Relaxed structures: Cu2HgSnSSe3

In Cu2HgSnSSe3, one Sn atom in 4 was replaced by Ga, Ge or In. All runs used one cell of 32 atoms, in which the atoms and the lattice relaxed.

Cu2HgSnSSe3 (Cm), relaxed in PBEsol:
{"group": "Cm", "cell": {"a": 8.119, "b": 8.132, "c": 6.929, "beta": 125.55}, "sites": [["Cu", "4b", 0.0004, 0.2358, 0.9993], ["Hg", "2a", 0.012, 0.5, 0.5189], ["S", "2a", 0.4015, 0.5, 0.7921], ["Se", "2a", 0.3929, 0, 0.8038], ["Se", "4b", 0.3615, 0.2545, 0.2242], ["Sn", "2a", 0.0011, 0, 0.5149]]}

Cu2HgSnSSe3 (Cm), relaxed in r2SCAN+D3(BJ)-ATM:
{"group": "Cm", "cell": {"a": 8.151, "b": 8.17, "c": 6.946, "beta": 125.62}, "sites": [["Cu", "4b", 0.4998, 0.2643, 0.0008], ["Hg", "2a", 0.4889, 0, 0.4818], ["S", "2a", 0.0977, 0, 0.2109], ["Se", "2a", 0.1103, 0.5, 0.1991], ["Se", "4b", 0.137, 0.2434, 0.7725], ["Sn", "2a", 0.4984, 0.5, 0.4848]]}

Cu2HgSnSSe3 (Cm), relaxed in HSE06:
{"group": "Cm", "cell": {"a": 8.202, "b": 8.232, "c": 6.998, "beta": 125.55}, "sites": [["Cu", "4b", 0.0006, 0.2354, 0.9995], ["Hg", "2a", 0.0089, 0.5, 0.5165], ["S", "2a", 0.3988, 0.5, 0.7799], ["Se", "2a", 0.3854, 0, 0.795], ["Se", "4b", 0.3672, 0.2582, 0.2353], ["Sn", "2a", 0.0024, 0, 0.5157]]}

Cu2HgSnSSe3 (Cm), relaxed in revPBE0+SOC:
{"group": "Cm", "cell": {"a": 8.238, "b": 8.268, "c": 7.043, "beta": 125.47}, "sites": [["Cu", "4b", 0.0005, 0.235, 0.9995], ["Hg", "2a", 0.0083, 0.5, 0.5158], ["S", "2a", 0.3976, 0.5, 0.7775], ["Se", "2a", 0.3845, 0, 0.7928], ["Se", "4b", 0.3685, 0.2583, 0.2378], ["Sn", "2a", 0.0027, 0, 0.5161]]}

Ga substituting for Sn in Cu2HgSnSSe3 (Cm), 1 in 4, relaxed in r2SCAN:
32
Lattice="0 8.1413 0 -8.0906 4.0707 5.6653 8.1481 -4.0707 5.6555" pbc="T T T"
Se 0.092 4.071 1.118
S -0.051 8.141 1.169
Hg 2.09 0 2.681
Hg -2.03 4.071 2.723
Sn -1.969 8.141 2.72
Sn 2.09 4.071 2.752
Se 6.121 -1.872 4.28
Se 6.121 1.872 4.28
Se -2.003 1.978 4.373
Se 2.029 2.08 4.378
Se -6.036 6.061 4.38
Se 2.029 6.061 4.378
Se -2.003 6.164 4.373
Se -6.036 10.222 4.38
Cu 4.107 -1.908 5.609
Cu 4.107 1.908 5.609
Cu 0.001 2.17 5.711
Cu 0.001 5.972 5.711
Cu -4.015 6.199 5.717
Cu -4.015 10.083 5.717
Se 0.106 0 6.815
S 4.034 0 6.842
Se 4.166 4.071 6.766
Se -3.831 4.071 6.876
S -0.134 4.071 6.94
S -4.074 8.141 6.886
Hg 1.99 4.071 8.344
Sn 2.126 0 8.409
Ga -1.931 4.071 8.399
Hg -1.996 8.141 8.517
Cu 0.031 1.925 11.272
Cu 0.031 6.216 11.272

Ga substituting for Sn in Cu2HgSnSSe3 (Cm), 1 in 4, relaxed in PBEsol:
32
Lattice="0 8.0685 0 -8.019 4.0342 5.6406 8.0743 -4.0342 5.6285" pbc="T T T"
Se 0.074 4.034 1.091
S -0.033 8.068 1.146
Hg 2.049 0 2.674
Hg -2.015 4.034 2.709
Sn 2.073 4.034 2.739
Sn -1.952 8.068 2.712
Se 6.066 -1.874 4.272
Se 6.066 1.874 4.272
Se -1.988 1.98 4.375
Se 2.011 2.044 4.378
Se -5.986 6.025 4.381
Se 2.011 6.024 4.378
Se -1.988 6.089 4.375
Se -5.986 10.112 4.381
Cu 4.071 -1.894 5.586
Cu 4.071 1.894 5.586
Cu 0.003 2.153 5.684
Cu 0.003 5.916 5.684
Cu -3.984 6.14 5.689
Cu -3.984 9.997 5.689
Se 4.111 4.034 6.714
Se 0.092 0 6.76
S 4.02 0 6.789
Se -3.814 4.034 6.838
S -4.019 8.068 6.832
S -0.116 4.034 6.9
Hg 1.984 4.034 8.311
Sn 2.111 0 8.37
Ga -1.913 4.034 8.366
Hg -1.984 8.068 8.444
Cu 0.028 1.908 11.225
Cu 0.028 6.16 11.225

Ga substituting for Sn in Cu2HgSnSSe3 (Cm), 1 in 4, relaxed in r2SCAN+D3(BJ)-ATM:
32
Lattice="0 8.1061 0 -8.0588 4.053 5.6407 8.1153 -4.053 5.6299" pbc="T T T"
Se 0.091 4.053 1.11
S -0.049 8.106 1.162
Hg 2.077 0 2.665
Hg -2.022 4.053 2.71
Sn 2.082 4.053 2.741
Sn -1.962 8.106 2.708
Se 6.096 -1.864 4.262
Se 6.096 1.864 4.262
Se -1.996 1.971 4.356
Se 2.02 2.069 4.361
Se -6.011 6.037 4.363
Se 2.02 6.038 4.361
Se -1.996 6.135 4.356
Se -6.011 10.175 4.363
Cu 4.09 -1.9 5.583
Cu 4.09 1.9 5.583
Cu 0.001 2.16 5.686
Cu 0.001 5.946 5.686
Cu -4 6.171 5.692
Cu -4 10.041 5.692
Se 4.148 4.053 6.732
Se 0.104 0 6.783
S 4.02 0 6.81
Se -3.817 4.053 6.845
S -0.133 4.053 6.909
S -4.055 8.106 6.856
Hg 1.984 4.053 8.305
Sn 2.117 0 8.373
Ga -1.924 4.053 8.363
Hg -1.99 8.106 8.476
Cu 0.03 1.918 11.222
Cu 0.03 6.188 11.222

Ga substituting for Sn in Cu2HgSnSSe3 (Cm), 1 in 4, relaxed in HSE06:
32
Lattice="0 8.1749 0 -8.1196 4.0874 5.6832 8.1755 -4.0874 5.6709" pbc="T T T"
Se 0.101 4.087 1.154
S -0.054 8.175 1.229
Hg 2.118 0 2.694
Hg -2.028 4.087 2.738
Sn -1.981 8.175 2.728
Sn 2.099 4.087 2.76
Se 6.14 -1.88 4.272
Se 6.14 1.88 4.272
Se -2.014 1.977 4.35
Se 2.043 2.095 4.353
Se -6.068 6.08 4.357
Se 2.043 6.08 4.353
Se -2.014 6.198 4.35
Se -6.068 10.27 4.357
Cu 4.129 -1.921 5.628
Cu 4.129 1.921 5.628
Cu 0.005 2.177 5.715
Cu 0.005 5.997 5.715
Cu -4.038 6.223 5.725
Cu -4.038 10.127 5.725
Se 4.179 4.087 6.827
Se 0.114 0 6.863
S 4.042 0 6.911
Se -3.847 4.087 6.905
S -4.095 8.175 6.948
S -0.129 4.087 6.979
Sn 2.127 0 8.434
Ga -1.939 4.087 8.415
Hg 1.984 4.087 8.374
Hg -1.995 8.175 8.547
Cu 0.017 1.929 11.307
Cu 0.017 6.246 11.307

Ge substituting for Sn in Cu2HgSnSSe3 (Cm), 1 in 4, relaxed in r2SCAN:
32
Lattice="0 8.1809 0 -8.125 4.0904 5.6194 8.1911 -4.0904 5.6217" pbc="T T T"
Se 0.086 4.09 1.103
S -0.068 8.181 1.128
Hg 2.021 0 2.697
Hg -2.041 4.09 2.711
Sn 2.083 4.09 2.731
Sn -1.974 8.181 2.706
Se 6.152 -1.884 4.241
Se 6.152 1.884 4.241
Se -2.007 1.987 4.344
Se -2.007 6.194 4.344
Se 2.032 2.103 4.358
Se -6.051 6.075 4.355
Se 2.032 6.078 4.358
Se -6.051 10.287 4.355
Cu 4.119 -1.915 5.568
Cu 4.119 1.915 5.568
Cu -0.003 2.194 5.688
Cu -0.003 5.987 5.688
Cu -4.026 6.225 5.681
Cu -4.026 10.136 5.681
Se 4.218 4.09 6.686
Se 0.139 0 6.757
S 4.068 0 6.787
Se -3.847 4.09 6.849
S -4.108 8.181 6.829
S -0.129 4.09 6.926
Sn 2.161 0 8.347
Ge -1.936 4.09 8.343
Hg 2.097 4.09 8.329
Hg -2.002 8.181 8.355
Cu 0.043 1.942 11.189
Cu 0.043 6.239 11.189

Ge substituting for Sn in Cu2HgSnSSe3 (Cm), 1 in 4, relaxed in PBEsol:
32
Lattice="0 8.1095 0 -8.0556 4.0547 5.5877 8.1218 -4.0547 5.591" pbc="T T T"
Se 0.072 4.055 1.078
S -0.049 8.109 1.105
Hg 1.995 0 2.677
Hg -2.025 4.055 2.69
Sn 2.068 4.055 2.72
Sn -1.955 8.109 2.694
Se 6.099 -1.888 4.238
Se 6.099 1.888 4.238
Se -1.992 1.987 4.34
Se -6.001 6.042 4.349
Se -1.992 6.122 4.34
Se -6.001 10.176 4.349
Se 2.014 2.064 4.353
Se 2.014 6.045 4.353
Cu 4.084 -1.902 5.539
Cu 4.084 1.902 5.539
Cu -3.994 6.169 5.649
Cu -3.994 10.05 5.649
Cu -0.002 2.174 5.654
Cu -0.002 5.935 5.654
Se 4.168 4.055 6.631
Se 0.125 0 6.698
S 4.054 0 6.733
Se -3.831 4.055 6.795
S -4.053 8.109 6.775
S -0.104 4.055 6.871
Sn 2.146 0 8.304
Ge -1.916 4.055 8.3
Hg 2.078 4.055 8.276
Hg -1.985 8.109 8.299
Cu 0.042 1.925 11.127
Cu 0.042 6.185 11.127

Ge substituting for Sn in Cu2HgSnSSe3 (Cm), 1 in 4, relaxed in r2SCAN+D3(BJ)-ATM:
32
Lattice="0 8.1463 0 -8.0894 4.0732 5.5954 8.1541 -4.0732 5.5961" pbc="T T T"
Se 0.086 4.073 1.095
S -0.067 8.146 1.121
Hg 2.009 0 2.681
Hg -2.03 4.073 2.698
Sn 2.073 4.073 2.72
Sn -1.965 8.146 2.695
Se 6.123 -1.878 4.223
Se 6.123 1.878 4.223
Se -1.999 1.98 4.327
Se 2.02 2.092 4.34
Se -6.025 6.052 4.338
Se 2.02 6.055 4.34
Se -1.999 6.167 4.327
Se -6.025 10.241 4.338
Cu 4.1 -1.907 5.542
Cu 4.1 1.907 5.542
Cu -0.003 2.185 5.664
Cu -0.003 5.961 5.664
Cu -4.009 6.197 5.658
Cu -4.009 10.095 5.658
Se 0.137 0 6.724
Se 4.199 4.073 6.652
S 4.052 0 6.756
Se -3.832 4.073 6.819
S -4.088 8.146 6.8
S -0.127 4.073 6.898
Sn 2.151 0 8.311
Ge -1.928 4.073 8.308
Hg 2.089 4.073 8.289
Hg -1.992 8.146 8.318
Cu 0.04 1.935 11.138
Cu 0.04 6.212 11.138

Ge substituting for Sn in Cu2HgSnSSe3 (Cm), 1 in 4, relaxed in HSE06:
32
Lattice="0 8.1985 0 -8.1313 4.0992 5.6509 8.1997 -4.0992 5.6565" pbc="T T T"
Se 0.1 4.099 1.139
S -0.068 8.198 1.2
Hg 2.05 0 2.732
Hg -2.03 4.099 2.726
Sn 2.083 4.099 2.744
Sn -1.98 8.198 2.721
Se -2.011 1.982 4.323
Se 2.035 2.12 4.343
Se -6.064 6.075 4.34
Se 2.035 6.079 4.343
Se -2.011 6.217 4.323
Se -6.064 10.321 4.34
Cu 4.123 -1.92 5.603
Cu 4.123 1.92 5.603
Cu -0.005 2.201 5.715
Cu -0.005 5.998 5.715
Cu -4.031 6.24 5.704
Cu -4.031 10.157 5.704
Se 0.153 0 6.819
Se 4.225 4.099 6.77
S 4.067 0 6.877
Se -3.834 4.099 6.916
S -4.118 8.198 6.911
S -0.138 4.099 7.013
Sn 2.16 0 8.392
Ge -1.94 4.099 8.392
Hg 2.1 4.099 8.4
Hg -1.991 8.198 8.395
Se -1.976 2.22 9.879
Se -1.976 5.979 9.879
Cu 0.04 1.941 11.26
Cu 0.04 6.257 11.26

Ge substituting for Sn in Cu2HgSnSSe3 (Cm), 1 in 4, relaxed in revPBE0+SOC:
32
Lattice="0 8.2336 0 -8.1661 4.1168 5.6947 8.2346 -4.1168 5.7" pbc="T T T"
Se 0.098 4.117 1.16
S -0.066 8.234 1.226
Hg -2.038 4.117 2.749
Sn -1.99 8.234 2.74
Hg 2.066 0 2.76
Sn 2.092 4.117 2.762
Se -2.02 1.99 4.341
Se -2.02 6.244 4.341
Se 2.044 2.13 4.362
Se -6.091 6.1 4.359
Se 2.044 6.103 4.362
Se -6.091 10.367 4.359
Cu 4.141 -1.926 5.648
Cu 4.141 1.926 5.648
Cu -4.047 6.27 5.746
Cu -4.047 10.197 5.746
Cu -0.006 2.212 5.757
Cu -0.006 6.022 5.757
Se 4.24 4.117 6.838
Se 0.151 0 6.883
S 4.083 0 6.944
Se -3.851 4.117 6.979
S -4.136 8.234 6.976
S -0.139 4.117 7.078
Sn 2.166 0 8.454
Ge -1.949 4.117 8.455
Hg 2.11 4.117 8.472
Hg -1.999 8.234 8.462
Se -1.984 2.229 9.943
Se -1.984 6.005 9.943
Cu 0.041 1.947 11.351
Cu 0.041 6.287 11.351

In substituting for Sn in Cu2HgSnSSe3 (Cm), 1 in 4, relaxed in r2SCAN:
32
Lattice="0 8.1662 0 -8.127 4.0831 5.714 8.1844 -4.0831 5.7036" pbc="T T T"
Cu -0.008 1.916 0.006
Cu -0.008 6.25 0.006
Se 0.102 4.083 1.149
S -0.039 8.166 1.234
Hg 2.119 0 2.714
Hg -2.04 4.083 2.749
Sn 2.119 4.083 2.771
Sn -1.979 8.166 2.756
Se 6.147 -1.976 4.426
Se -2.011 1.983 4.404
Se 6.147 1.976 4.426
Se 2.08 2.082 4.398
Se -6.099 6.086 4.402
Se 2.08 6.084 4.398
Se -2.011 6.184 4.404
Se -6.099 10.246 4.402
Cu 4.114 -1.928 5.715
Cu 4.114 1.928 5.715
Cu 0.033 2.143 5.698
Cu 0.033 6.024 5.698
Cu -4.058 6.25 5.71
Cu -4.058 10.082 5.71
Se -3.957 4.083 6.811
Se 0.095 0 6.865
S 4.037 0 6.922
S -0.029 4.083 6.868
Se 4.173 4.083 6.878
S -4.087 8.166 6.927
Hg 1.973 4.083 8.418
Sn 2.111 0 8.481
In -1.949 4.083 8.463
Hg -2.013 8.166 8.567

In substituting for Sn in Cu2HgSnSSe3 (Cm), 1 in 4, relaxed in PBEsol:
32
Lattice="0 8.0898 0 -8.0531 4.0449 5.6879 8.1085 -4.0449 5.6753" pbc="T T T"
Cu -0.009 1.9 0.01
Cu -0.009 6.19 0.01
Se 0.082 4.045 1.122
S -0.02 8.09 1.21
Hg 2.085 0 2.705
Hg -2.026 4.045 2.733
Sn -1.96 8.09 2.747
Sn 2.101 4.045 2.757
Se 6.09 -1.975 4.415
Se -1.994 1.984 4.404
Se 2.061 2.045 4.398
Se 6.09 1.975 4.415
Se -6.047 6.047 4.403
Se 2.061 6.045 4.398
Se -1.994 6.106 4.404
Se -6.047 10.133 4.403
Cu 4.076 -1.913 5.689
Cu 4.076 1.913 5.689
Cu 0.034 2.124 5.671
Cu 0.034 5.966 5.671
Cu -4.023 6.189 5.68
Cu -4.023 9.991 5.68
Se 0.078 0 6.809
Se -3.933 4.045 6.771
S -0.016 4.045 6.829
Se 4.117 4.045 6.824
S 4.022 0 6.868
S -4.03 8.09 6.873
Sn 2.095 0 8.44
In -1.931 4.045 8.427
Hg 1.963 4.045 8.383
Hg -2.001 8.09 8.498

In substituting for Sn in Cu2HgSnSSe3 (Cm), 1 in 4, relaxed in r2SCAN+D3(BJ)-ATM:
32
Lattice="0 8.1302 0 -8.0926 4.0651 5.6918 8.1477 -4.0651 5.6785" pbc="T T T"
Cu -0.009 1.908 0.008
Cu -0.009 6.222 0.008
Se 0.101 4.065 1.142
S -0.036 8.13 1.229
Hg 2.112 0 2.701
Hg -2.032 4.065 2.736
Sn -1.97 8.13 2.745
Sn 2.111 4.065 2.761
Se 6.119 -1.968 4.409
Se -2.004 1.976 4.388
Se 6.119 1.968 4.409
Se 2.07 2.071 4.382
Se -6.074 6.062 4.387
Se 2.07 6.06 4.382
Se -2.004 6.155 4.388
Se -6.074 10.199 4.387
Cu 4.095 -1.921 5.693
Cu 4.095 1.921 5.693
Cu 0.032 2.131 5.673
Cu 0.032 5.999 5.673
Cu -4.042 6.223 5.685
Cu -4.042 10.037 5.685
Se 0.091 0 6.834
Se -3.94 4.065 6.779
S -0.03 4.065 6.837
Se 4.152 4.065 6.847
S 4.02 0 6.893
S -4.067 8.13 6.899
Sn 2.1 0 8.447
In -1.942 4.065 8.428
Hg 1.962 4.065 8.382
Hg -2.006 8.13 8.529

In substituting for Sn in Cu2HgSnSSe3 (Cm), 1 in 4, relaxed in HSE06:
32
Lattice="0 8.2083 0 -8.16 4.1041 5.7231 8.214 -4.1041 5.7075" pbc="T T T"
Se 0.108 4.104 1.182
S -0.051 8.208 1.281
Hg 2.128 0 2.713
Hg -2.039 4.104 2.763
Sn 2.124 4.104 2.775
Sn -1.991 8.208 2.764
Se 6.166 -1.983 4.401
Se -2.022 1.985 4.379
Se 6.166 1.983 4.401
Se 2.09 2.099 4.364
Se -6.131 6.111 4.372
Se 2.09 6.11 4.364
Se -2.022 6.223 4.379
Se -6.131 10.305 4.372
Cu 8.194 -2.181 5.709
Cu 4.134 -1.942 5.718
Cu 4.134 1.942 5.718
Cu 0.038 2.156 5.699
Cu 8.194 2.181 5.709
Cu 0.038 6.053 5.699
Cu -4.084 6.278 5.714
Cu -4.084 10.138 5.714
Se -3.978 4.104 6.839
Se 0.104 0 6.905
S -0.025 4.104 6.907
Se 4.196 4.104 6.915
S 4.048 0 6.978
S -4.112 8.208 6.985
Hg 1.987 4.104 8.425
Sn 2.116 0 8.492
In -1.96 4.104 8.464
Hg -2.011 8.208 8.588
